RuNi3Ge2Si2 (Pm)

The starting structure is that of NiGe (Pnma), with 1/4 of the Ni replaced by Ru and 1/2 of the Ge replaced by Si in one ordered arrangement.

How was it computed?
VASP relaxed the cell in PBE, with PBE PAW potentials (Si, Ni, Ge_d, Ru_pv), a 500 eV cutoff, Gaussian smearing of 0.1 eV. A copy was also relaxed with the machine-learned potential PET-OMat-S.

Computing times, on virtual CPUs of a shared server
Method | k-points | One run
PBE (VASP) | 7×13×7 | 2.4 min on 6 CPUs
TPSS (VASP) | 7×13×7 | 5.7 min on 8 CPUs
PET-OMat-S | n/a | under 1 s on 1 CPU
One run is the wall time to compute the 8-atom cell from scratch, at fixed geometry with those k-points, plus any analysis of its bands, orbitals and charges, which differs between methods.

The density of states is a broadened average over interpolated bands, and can be 20% or more from the value at the Fermi level itself. The properties listed below are for a state with no moment on Ni.

Where are the atoms?
The crystal is monoclinic (Pm). Its primitive cell in JSON:
{"lattice_angstrom": [[5.5379, 0.0, 0.0281], [0.0, 3.1548, 0.0], [0.0307, 0.0, 6.1201]], "species": ["Si", "Si", "Ni", "Ni", "Ni", "Ge", "Ge", "Ru"], "fractional": [[0.3061, 0.5, 0.9193], [0.8135, 0.5, 0.5697], [0.5087, 0.0, 0.6984], [0.5016, 0.5, 0.3186], [0.9997, 0.0, 0.799], [0.6772, 0.0, 0.0651], [0.1932, 0.0, 0.4433], [0.0, 0.5, 0.1866]]}

What does the calculation predict?
Method | Formation energy (eV/atom) | Volume per atom (Å³) | Bulk modulus (GPa) | Density of states at E_F (states/eV per atom)
PBE | −0.388 | 13.37 | n/a | 0.25
PET-OMat-S | −0.362 | 13.31 | 161 | n/a

It has no band gap in PBE, and the states at the Fermi level are mainly Ni d and Ru d.

What is known of its stability?
At 0 K, PET-OMat-S finds no imaginary vibration in a supercell of 16 atoms.